Sn3TeSeS2 (P-1)

This crystal was derived from Sn3Te2S2 (C2/m) by replacing 50% of the Te by Se in an ordered pattern.

PBEsol: plane-wave DFT (VASP), gave the structure
PET-OMat-S: machine-learned potential, relaxed for itself

Computing times, on virtual CPUs of a shared Intel Xeon server
Method | k-points | One run
PBEsol (VASP) | 4×5×5 | 2.3 min on 8 CPUs
r2SCAN (VASP) | 4×5×5 | 4.2 min on 8 CPUs
TM (VASP) | 4×5×5 | 4.2 min on 8 CPUs
HSE06 (VASP) | 3×3×3 | 21 min on 16 CPUs
PET-OMat-S | n/a | under 1 s on 1 CPU
One run is the wall time to compute the 14-atom cell from scratch, at fixed geometry with those k-points, plus any analysis of its bands, orbitals and charges, which differs between methods.

The formation energy's elemental references include the S8 molecule. The density of states is a broadened average over interpolated bands, and can be 20% or more from the value at the Fermi level itself.

data_Sn3TeSeS2
_symmetry_space_group_name_H-M 'P-1'
_symmetry_Int_Tables_number 2
_cell_length_a 7.794
_cell_length_b 7.819
_cell_length_c 7.898
_cell_angle_alpha 60.44
_cell_angle_beta 81.25
_cell_angle_gamma 65.87
loop_
_atom_site_label
_atom_site_fract_x
_atom_site_fract_y
_atom_site_fract_z
S1 0.2976 0.4996 0.648
S2 0.2875 0.0116 0.1506
Sn1 0 0 0
Sn2 0 0.5 0.5
Sn3 0.5008 0.7558 0.0105
Sn4 0.5167 0.2404 0.5026
Te1 0.214 0.535 0.1441
Se1 0.2218 0.0462 0.669

Formation energy (eV/atom): PBEsol gives −0.348, PET-OMat-S gives −0.331
Volume per atom (Å³): PBEsol gives 27.24, PET-OMat-S gives 29.48
Bulk modulus (GPa): PET-OMat-S gives 21
Density of states within 0.4 eV of E_F (states/eV per atom): PBEsol gives 0.36

It has no band gap in PBEsol.

At 0 K, PET-OMat-S finds no imaginary vibration at the zone centre. Its PBEsol energy of mixing from Sn3Te2S2 and Sn3Se2S2 in the C2/m structure is +7 meV/atom.